Computed properties of Ta2NbC3 (Pmc21)

This crystal was modelled from Ta2NbN3 (Pmc21; itself made from TaN by substitution) by replacing N by C.

VASP relaxed the cell in PBE, with PBE PAW potentials (C, Nb_sv, Ta_pv), a 520 eV cutoff, Gaussian smearing of 0.1 eV. A copy was also relaxed with the machine-learned potential MACE-MPA-0.

Computing times, on virtual CPUs of a shared server
Method | k-points | One run
PBE (VASP) | 10×3×6 | 3.7 min on 1 CPU
MACE-MPA-0 | n/a | under 1 s on 1 CPU
One run is the wall time to compute the 12-atom cell from scratch, at fixed geometry with those k-points, plus any analysis of its bands, orbitals and charges, which differs between methods.

The density of states is a broadened average over interpolated bands, and can be 20% or more from the value at the Fermi level itself. The formation energy's elemental references include diamond-cubic C.

The crystal is orthorhombic (Pmc21). Its primitive cell in extended XYZ format, in Å:
12
Lattice="0 0 -3.0311 -9.2979 0 0 0 5.1638 0" pbc="T T T"
C -0.192 1.337 0
C -9.106 3.919 0
C -2.438 3.092 0
C -5.234 3.294 0
C -4.064 0.712 0
C -6.86 0.51 0
Nb -5.427 4.952 -1.516
Nb -3.871 2.37 -1.516
Ta -2.043 0.078 0
Ta -0.85 2.738 -1.516
Ta -8.448 0.156 -1.516
Ta -7.255 2.66 0

Property | Method and value
Formation energy (eV/atom) | PBE gives −0.155, MACE-MPA-0 gives −0.127
Volume per atom (Å³) | PBE gives 12.13, MACE-MPA-0 gives 12.29
Bulk modulus (GPa) | MACE-MPA-0 gives 275
Density of states within 0.4 eV of E_F (states/eV per atom) | PBE gives 0.44

It has no band gap in PBE, and the states at the Fermi level are mainly Ta d, C p and Nb d.

At 0 K, MACE-MPA-0 finds no imaginary vibration in a supercell of 48 atoms.